Relaxed structures: Al2AsSb

In Al2AsSb, every Al atom was replaced by B, Ga or In. Each began in the structure of Al2AsSb, and the atoms and the lattice relaxed within its symmetry.

B2AsSb (P3m1), relaxed in PBE (GPAW):
{"group": "P3m1", "cell": {"a": 3.552, "c": 5.88}, "sites": [["As", "1a", 0, 0, 0.8591], ["B", "1a", 0, 0, 0.5037], ["B", "1b", "1/3", "2/3", 0.9737], ["Sb", "1b", "1/3", "2/3", 0.3636]]}

Ga2AsSb (P3m1), held on the lattice of Al2AsSb, relaxed in PBE (GPAW):
{"group": "P3m1", "cell": {"a": 4.215, "c": 6.948}, "sites": [["As", "1b", "1/3", "2/3", 0.1376], ["Ga", "1b", "1/3", "2/3", 0.4978], ["Ga", "1c", "2/3", "1/3", 0.0256], ["Sb", "1c", "2/3", "1/3", 0.639]]}
